Relaxed structures: Ag4Cu

Films of Ag4Cu were cut with (110) or (101) faces. Each has the bulk's composition, and bare surfaces. The in-plane lattice was held at the bulk's, and all atoms relaxed.

Ag4Cu (P4/mmm), relaxed in r2SCAN+rVV10:
{"group": "P4/mmm", "cell": {"a": 2.865, "c": 19.257}, "sites": [["Ag", "1a", 0, 0, 0], ["Ag", "1d", 0.5, 0.5, 0.5], ["Ag", "2g", 0, 0, 0.2136], ["Ag", "2h", 0.5, 0.5, 0.1069], ["Ag", "2h", 0.5, 0.5, 0.3206], ["Cu", "2g", 0, 0, 0.4105]]}

The (110) surface of Ag4Cu (P4/mmm), 8.0 Å film, relaxed in r2SCAN:
40
Lattice="19.3099 0 0 0 4.0865 0 0 0 19.0221" pbc="T T F"
Ag 6.217 0 6.437
Ag 9.655 0 6.441
Ag 13.093 0 6.437
Ag 4.133 2.043 6.449
Ag 15.177 2.043 6.449
Ag 2.058 0 6.466
Ag 17.252 0 6.466
Ag 0 2.043 6.479
Cu 7.936 2.043 6.634
Cu 11.374 2.043 6.634
Ag 0 0 8.482
Ag 4.107 0 8.458
Cu 7.898 0 8.465
Cu 11.412 0 8.465
Ag 15.203 0 8.458
Ag 2.067 2.043 8.476
Ag 6.136 2.043 8.502
Ag 9.655 2.043 8.547
Ag 13.174 2.043 8.502
Ag 17.243 2.043 8.476
Ag 2.067 0 10.546
Ag 6.136 0 10.52
Ag 9.655 0 10.475
Ag 13.174 0 10.52
Ag 17.243 0 10.546
Ag 0 2.043 10.54
Ag 4.107 2.043 10.564
Cu 7.898 2.043 10.557
Cu 11.412 2.043 10.557
Ag 15.203 2.043 10.564
Cu 7.936 0 12.388
Cu 11.374 0 12.388
Ag 0 0 12.543
Ag 4.133 0 12.573
Ag 15.177 0 12.573
Ag 2.058 2.043 12.556
Ag 6.217 2.043 12.586
Ag 9.655 2.043 12.581
Ag 13.093 2.043 12.586
Ag 17.252 2.043 12.556

The (110) surface of Ag4Cu (P4/mmm), 8.0 Å film, relaxed in PBEsol:
40
Lattice="19.3537 0 0 0 4.0147 0 0 0 19.0221" pbc="T T F"
Ag 2.035 0 6.483
Ag 6.162 0 6.502
Ag 9.677 0 6.544
Ag 13.192 0 6.502
Ag 17.319 0 6.483
Ag 0 2.007 6.491
Ag 4.09 2.007 6.479
Ag 15.264 2.007 6.479
Cu 7.906 2.007 6.718
Cu 11.448 2.007 6.718
Ag 0 0 8.484
Ag 4.053 0 8.469
Cu 7.87 0 8.5
Cu 11.484 0 8.5
Ag 15.301 0 8.469
Ag 2.036 2.007 8.481
Ag 6.071 2.007 8.517
Ag 13.283 2.007 8.517
Ag 17.317 2.007 8.481
Ag 9.677 2.007 8.561
Ag 2.036 0 10.541
Ag 6.071 0 10.505
Ag 9.677 0 10.461
Ag 13.283 0 10.505
Ag 17.317 0 10.541
Ag 0 2.007 10.538
Cu 7.87 2.007 10.523
Cu 11.484 2.007 10.523
Ag 4.053 2.007 10.553
Ag 15.301 2.007 10.553
Cu 7.906 0 12.304
Cu 11.448 0 12.304
Ag 0 0 12.531
Ag 4.09 0 12.543
Ag 15.264 0 12.543
Ag 2.035 2.007 12.539
Ag 6.162 2.007 12.52
Ag 9.677 2.007 12.478
Ag 13.192 2.007 12.52
Ag 17.319 2.007 12.539

The (110) surface of Ag4Cu (P4/mmm), 8.0 Å film, relaxed in r2SCAN+rVV10:
40
Lattice="19.2384 0 0 0 4.0542 0 0 0 19.0221" pbc="T T F"
Ag 2.044 0 6.469
Ag 6.177 0 6.452
Ag 9.619 0 6.466
Ag 13.061 0 6.452
Ag 17.194 0 6.469
Ag 0 2.027 6.481
Ag 4.106 2.027 6.456
Ag 15.132 2.027 6.456
Cu 7.896 2.027 6.652
Cu 11.343 2.027 6.652
Ag 0 0 8.485
Ag 4.078 0 8.464
Cu 7.859 0 8.475
Cu 11.379 0 8.475
Ag 15.161 0 8.464
Ag 2.051 2.027 8.479
Ag 6.096 2.027 8.508
Ag 13.142 2.027 8.508
Ag 17.187 2.027 8.479
Ag 9.619 2.027 8.551
Ag 2.051 0 10.543
Ag 6.096 0 10.514
Ag 9.619 0 10.471
Ag 13.142 0 10.514
Ag 17.187 0 10.543
Ag 0 2.027 10.537
Cu 7.859 2.027 10.547
Cu 11.379 2.027 10.547
Ag 4.078 2.027 10.558
Ag 15.161 2.027 10.558
Cu 7.896 0 12.37
Cu 11.343 0 12.37
Ag 0 0 12.541
Ag 4.106 0 12.566
Ag 15.132 0 12.566
Ag 2.044 2.027 12.553
Ag 6.177 2.027 12.57
Ag 9.619 2.027 12.557
Ag 13.061 2.027 12.57
Ag 17.194 2.027 12.553

The (101) surface of Ag4Cu (P4/mmm), 8.4 Å film, relaxed in r2SCAN:
30
Lattice="19.5248 0 0 0 2.8896 0 0 0 20.9184" pbc="T T F"
Ag 1.944 1.445 6.628
Cu 11.03 0 6.797
Ag 15.163 0 7.008
Ag 6.06 1.445 7.234
Ag 19.206 0 7.569
Ag 8.987 1.445 7.553
Ag 12.876 1.445 7.94
Ag 3.785 0 8.226
Ag 17.001 1.445 8.619
Cu 7.298 0 9.033
Cu 10.828 0 9.215
Ag 1.449 1.445 9.398
Ag 14.717 0 9.769
Ag 5.4 1.445 10.148
Ag 18.702 0 10.459
Ag 8.94 1.445 10.459
Ag 12.48 1.445 10.771
Ag 3.162 0 11.149
Ag 16.43 1.445 11.521
Cu 7.052 0 11.703
Cu 10.582 0 11.886
Ag 0.879 1.445 12.299
Ag 14.095 0 12.692
Ag 5.004 1.445 12.978
Ag 18.198 0 13.35
Ag 8.893 1.445 13.366
Ag 11.82 1.445 13.685
Ag 2.717 0 13.91
Cu 6.85 0 14.121
Ag 15.935 1.445 14.29

The (101) surface of Ag4Cu (P4/mmm), 8.4 Å film, relaxed in PBEsol:
30
Lattice="19.5608 0 0 0 2.8389 0 0 0 20.9184" pbc="T T F"
Ag 1.923 1.419 6.684
Cu 11.043 0 6.831
Ag 15.172 0 7.055
Ag 6.05 1.419 7.277
Ag 19.235 0 7.623
Ag 8.997 1.419 7.59
Ag 12.895 1.419 7.979
Ag 3.774 0 8.245
Ag 17.02 1.419 8.64
Cu 7.306 0 9.052
Cu 10.853 0 9.236
Ag 1.45 1.419 9.418
Ag 14.74 0 9.781
Ag 5.393 1.419 10.137
Ag 18.737 0 10.459
Ag 8.956 1.419 10.459
Ag 12.52 1.419 10.781
Ag 3.173 0 11.138
Ag 16.463 1.419 11.5
Cu 7.06 0 11.683
Cu 10.607 0 11.867
Ag 0.893 1.419 12.279
Ag 14.139 0 12.673
Ag 5.018 1.419 12.939
Ag 18.238 0 13.295
Ag 8.916 1.419 13.329
Ag 11.863 1.419 13.641
Ag 2.741 0 13.863
Cu 6.87 0 14.088
Ag 15.99 1.419 14.235

The (101) surface of Ag4Cu (P4/mmm), 8.4 Å film, relaxed in r2SCAN+rVV10:
30
Lattice="19.4508 0 0 0 2.8667 0 0 0 20.9184" pbc="T T F"
Ag 1.942 1.433 6.644
Cu 10.991 0 6.801
Ag 15.11 0 7.017
Ag 6.031 1.433 7.241
Ag 19.13 0 7.579
Ag 8.952 1.433 7.569
Ag 12.832 1.433 7.954
Ag 3.77 0 8.245
Ag 16.934 1.433 8.633
Cu 7.265 0 9.041
Cu 10.787 0 9.215
Ag 1.443 1.433 9.401
Ag 14.664 0 9.77
Ag 5.375 1.433 10.153
Ag 18.631 0 10.459
Ag 8.906 1.433 10.459
Ag 12.437 1.433 10.765
Ag 3.148 0 11.148
Ag 16.37 1.433 11.518
Cu 7.025 0 11.703
Cu 10.547 0 11.878
Ag 0.878 1.433 12.286
Ag 14.042 0 12.674
Ag 4.98 1.433 12.964
Ag 18.133 0 13.339
Ag 8.86 1.433 13.349
Ag 11.781 1.433 13.678
Ag 2.702 0 13.902
Cu 6.821 0 14.117
Ag 15.87 1.433 14.274
